Relaxed structures: CaPd2P2

In CaPd2P2, every Ca atom was replaced by Sr, Y or Ba. Each began in the structure of CaPd2P2, and the atoms and the lattice relaxed within its symmetry.

CaPd2P2 (P4/mmm), relaxed in PBEsol (our DFT code):
{"group": "P4/mmm", "cell": {"a": 4.073, "c": 4.967}, "sites": [["Ca", "1a", 0, 0, 0], ["P", "2h", 0.5, 0.5, 0.2217], ["Pd", "2e", 0, 0.5, 0.5]]}

CaPd2P2 (P4/mmm), relaxed in LDA (Quantum ESPRESSO):
{"group": "P4/mmm", "cell": {"a": 4.034, "c": 4.937}, "sites": [["Ca", "1a", 0, 0, 0], ["P", "2h", 0.5, 0.5, 0.2202], ["Pd", "2e", 0, 0.5, 0.5]]}

CaPd2P2 (P4/mmm), relaxed in r2SCAN-L (VASP):
{"group": "P4/mmm", "cell": {"a": 4.116, "c": 5.042}, "sites": [["Ca", "1a", 0, 0, 0], ["P", "2h", 0.5, 0.5, 0.2163], ["Pd", "2e", 0, 0.5, 0.5]]}

CaPd2P2 (P4/mmm), relaxed in LAK (VASP):
{"group": "P4/mmm", "cell": {"a": 4.174, "c": 5.046}, "sites": [["Ca", "1a", 0, 0, 0], ["P", "2h", 0.5, 0.5, 0.2162], ["Pd", "2e", 0, 0.5, 0.5]]}

CaPd2P2 (P4/mmm), relaxed in HSE06 (our DFT code):
{"group": "P4/mmm", "cell": {"a": 4.12, "c": 4.951}, "sites": [["Ca", "1a", 0, 0, 0], ["P", "2h", 0.5, 0.5, 0.2234], ["Pd", "2e", 0, 0.5, 0.5]]}

CaPd2P2 (P4/mmm), relaxed in HSE03+SOC (our DFT code):
{"group": "P4/mmm", "cell": {"a": 4.121, "c": 4.962}, "sites": [["Ca", "1a", 0, 0, 0], ["P", "2h", 0.5, 0.5, 0.2231], ["Pd", "2e", 0, 0.5, 0.5]]}

SrPd2P2 (P4/mmm), relaxed in PBEsol (our DFT code):
{"group": "P4/mmm", "cell": {"a": 4.158, "c": 5.022}, "sites": [["P", "2h", 0.5, 0.5, 0.2294], ["Pd", "2e", 0, 0.5, 0.5], ["Sr", "1a", 0, 0, 0]]}

SrPd2P2 (P4/mmm), relaxed in LDA (Quantum ESPRESSO):
{"group": "P4/mmm", "cell": {"a": 4.123, "c": 4.985}, "sites": [["P", "2h", 0.5, 0.5, 0.2277], ["Pd", "2e", 0, 0.5, 0.5], ["Sr", "1a", 0, 0, 0]]}

SrPd2P2 (P4/mmm), relaxed in r2SCAN-L (VASP):
{"group": "P4/mmm", "cell": {"a": 4.218, "c": 5.086}, "sites": [["P", "2h", 0.5, 0.5, 0.2222], ["Pd", "2e", 0, 0.5, 0.5], ["Sr", "1a", 0, 0, 0]]}

SrPd2P2 (P4/mmm), relaxed in LAK (VASP):
{"group": "P4/mmm", "cell": {"a": 4.276, "c": 5.1}, "sites": [["P", "2h", 0.5, 0.5, 0.2209], ["Pd", "2e", 0, 0.5, 0.5], ["Sr", "1a", 0, 0, 0]]}

SrPd2P2 (P4/mmm), relaxed in HSE06 (our DFT code):
{"group": "P4/mmm", "cell": {"a": 4.207, "c": 5.017}, "sites": [["P", "2h", 0.5, 0.5, 0.2293], ["Pd", "2e", 0, 0.5, 0.5], ["Sr", "1a", 0, 0, 0]]}

SrPd2P2 (P4/mmm), relaxed in HSE03+SOC (our DFT code):
{"group": "P4/mmm", "cell": {"a": 4.208, "c": 5.028}, "sites": [["P", "2h", 0.5, 0.5, 0.2292], ["Pd", "2e", 0, 0.5, 0.5], ["Sr", "1a", 0, 0, 0]]}

YPd2P2 (P4/mmm), relaxed in PBEsol (our DFT code):
{"group": "P4/mmm", "cell": {"a": 3.976, "c": 5.113}, "sites": [["P", "2h", 0.5, 0.5, 0.2145], ["Pd", "2e", 0, 0.5, 0.5], ["Y", "1a", 0, 0, 0]]}

YPd2P2 (P4/mmm), relaxed in LDA (Quantum ESPRESSO):
{"group": "P4/mmm", "cell": {"a": 3.947, "c": 5.08}, "sites": [["P", "2h", 0.5, 0.5, 0.2136], ["Pd", "2e", 0, 0.5, 0.5], ["Y", "1a", 0, 0, 0]]}

YPd2P2 (P4/mmm), relaxed in r2SCAN-L (VASP):
{"group": "P4/mmm", "cell": {"a": 4.022, "c": 5.188}, "sites": [["P", "2h", 0.5, 0.5, 0.2101], ["Pd", "2e", 0, 0.5, 0.5], ["Y", "1a", 0, 0, 0]]}

YPd2P2 (P4/mmm), relaxed in LAK (VASP):
{"group": "P4/mmm", "cell": {"a": 4.063, "c": 5.219}, "sites": [["P", "2h", 0.5, 0.5, 0.2092], ["Pd", "2e", 0, 0.5, 0.5], ["Y", "1a", 0, 0, 0]]}

YPd2P2 (P4/mmm), relaxed in HSE06 (our DFT code):
{"group": "P4/mmm", "cell": {"a": 4.017, "c": 5.114}, "sites": [["P", "2h", 0.5, 0.5, 0.2151], ["Pd", "2e", 0, 0.5, 0.5], ["Y", "1a", 0, 0, 0]]}

YPd2P2 (P4/mmm), relaxed in HSE03+SOC (our DFT code):
{"group": "P4/mmm", "cell": {"a": 4.017, "c": 5.122}, "sites": [["P", "2h", 0.5, 0.5, 0.215], ["Pd", "2e", 0, 0.5, 0.5], ["Y", "1a", 0, 0, 0]]}

BaPd2P2 (P4/mmm), relaxed in r2SCAN (our DFT code):
{"group": "P4/mmm", "cell": {"a": 4.269, "c": 5.743}, "sites": [["Ba", "1a", 0, 0, 0], ["P", "2h", 0.5, 0.5, 0.2929], ["Pd", "2e", 0, 0.5, 0.5]]}

BaPd2P2 (P4/mmm), relaxed in r2SCAN-L (VASP):
{"group": "P4/mmm", "cell": {"a": 4.297, "c": 5.697}, "sites": [["Ba", "1a", 0, 0, 0], ["P", "2h", 0.5, 0.5, 0.29], ["Pd", "2e", 0, 0.5, 0.5]]}

BaPd2P2 (P4/mmm), relaxed in HSE06 (our DFT code):
{"group": "P4/mmm", "cell": {"a": 4.292, "c": 5.692}, "sites": [["Ba", "1a", 0, 0, 0], ["P", "2h", 0.5, 0.5, 0.2954], ["Pd", "2e", 0, 0.5, 0.5]]}

BaPd2P2 (P4/mmm), relaxed in HSE03+SOC (our DFT code):
{"group": "P4/mmm", "cell": {"a": 4.291, "c": 5.694}, "sites": [["Ba", "1a", 0, 0, 0], ["P", "2h", 0.5, 0.5, 0.2948], ["Pd", "2e", 0, 0.5, 0.5]]}

BaPd2P2 (P4/mmm), held on the lattice of CaPd2P2, relaxed in r2SCAN (our DFT code):
{"group": "P4/mmm", "cell": {"a": 4.104, "c": 5.006}, "sites": [["Ba", "1a", 0, 0, 0], ["P", "2h", 0.5, 0.5, 0.2311], ["Pd", "2e", 0, 0.5, 0.5]]}

BaPd2P2 (P4/mmm), held on the lattice of CaPd2P2, relaxed in PBEsol (our DFT code):
{"group": "P4/mmm", "cell": {"a": 4.073, "c": 4.967}, "sites": [["Ba", "1a", 0, 0, 0], ["P", "2h", 0.5, 0.5, 0.2312], ["Pd", "2e", 0, 0.5, 0.5]]}

BaPd2P2 (P4/mmm), held on the lattice of CaPd2P2, relaxed in LDA (Quantum ESPRESSO):
{"group": "P4/mmm", "cell": {"a": 4.034, "c": 4.937}, "sites": [["Ba", "1a", 0, 0, 0], ["P", "2h", 0.5, 0.5, 0.2301], ["Pd", "2e", 0, 0.5, 0.5]]}

BaPd2P2 (P4/mmm), held on the lattice of CaPd2P2, relaxed in r2SCAN-L (VASP):
{"group": "P4/mmm", "cell": {"a": 4.115, "c": 5.042}, "sites": [["Ba", "1a", 0, 0, 0], ["P", "2h", 0.5, 0.5, 0.2266], ["Pd", "2e", 0, 0.5, 0.5]]}

BaPd2P2 (P4/mmm), held on the lattice of CaPd2P2, relaxed in LAK (VASP):
{"group": "P4/mmm", "cell": {"a": 4.173, "c": 5.047}, "sites": [["Ba", "1a", 0, 0, 0], ["P", "2h", 0.5, 0.5, 0.226], ["Pd", "2e", 0, 0.5, 0.5]]}

BaPd2P2 (P4/mmm), held on the lattice of CaPd2P2, relaxed in HSE06 (our DFT code):
{"group": "P4/mmm", "cell": {"a": 4.12, "c": 4.952}, "sites": [["Ba", "1a", 0, 0, 0], ["P", "2h", 0.5, 0.5, 0.2295], ["Pd", "2e", 0, 0.5, 0.5]]}

BaPd2P2 (P4/mmm), held on the lattice of CaPd2P2, relaxed in HSE03+SOC (our DFT code):
{"group": "P4/mmm", "cell": {"a": 4.121, "c": 4.961}, "sites": [["Ba", "1a", 0, 0, 0], ["P", "2h", 0.5, 0.5, 0.2294], ["Pd", "2e", 0, 0.5, 0.5]]}
